Relaxed structures: TiTaC2

In TiTaC2, a fraction x of the Ta atoms was replaced by Nb. Every composition used one cell of 12 atoms with 3 of these sites, and the atoms and the lattice relaxed.

Ti3Ta2NbC6 (P2/m), relaxed in PBEsol (Quantum ESPRESSO):
{"group": "P2/m", "cell": {"a": 5.35, "b": 3.094, "c": 7.578, "beta": 90.04}, "sites": [["C", "1c", 0, 0, 0.5], ["C", "1h", 0.5, 0.5, 0.5], ["C", "2m", 0.339, 0, 0.1661], ["C", "2n", 0.1719, 0.5, 0.831], ["Nb", "1a", 0, 0, 0], ["Ta", "2n", 0.1694, 0.5, 0.3351], ["Ti", "1e", 0.5, 0.5, 0], ["Ti", "2m", 0.3347, 0, 0.6701]]}

Ti3TaNb2C6 (P2/m), relaxed in PBEsol (Quantum ESPRESSO):
{"group": "P2/m", "cell": {"a": 5.351, "b": 3.095, "c": 7.581, "beta": 90.04}, "sites": [["C", "1c", 0, 0, 0.5], ["C", "1h", 0.5, 0.5, 0.5], ["C", "2m", 0.3389, 0, 0.1643], ["C", "2n", 0.1718, 0.5, 0.8332], ["Nb", "2n", 0.1697, 0.5, 0.3368], ["Ta", "1a", 0, 0, 0], ["Ti", "1e", 0.5, 0.5, 0], ["Ti", "2m", 0.3344, 0, 0.6689]]}

TiNbC2 (P2/m), relaxed in PBEsol (Quantum ESPRESSO):
{"group": "P2/m", "cell": {"a": 5.352, "b": 3.096, "c": 7.583, "beta": 90.07}, "sites": [["C", "1c", 0, 0, 0.5], ["C", "1h", 0.5, 0.5, 0.5], ["C", "2m", 0.3399, 0, 0.1649], ["C", "2n", 0.1728, 0.5, 0.8318], ["Nb", "1a", 0, 0, 0], ["Nb", "2n", 0.169, 0.5, 0.3359], ["Ti", "1e", 0.5, 0.5, 0], ["Ti", "2m", 0.3344, 0, 0.6692]]}
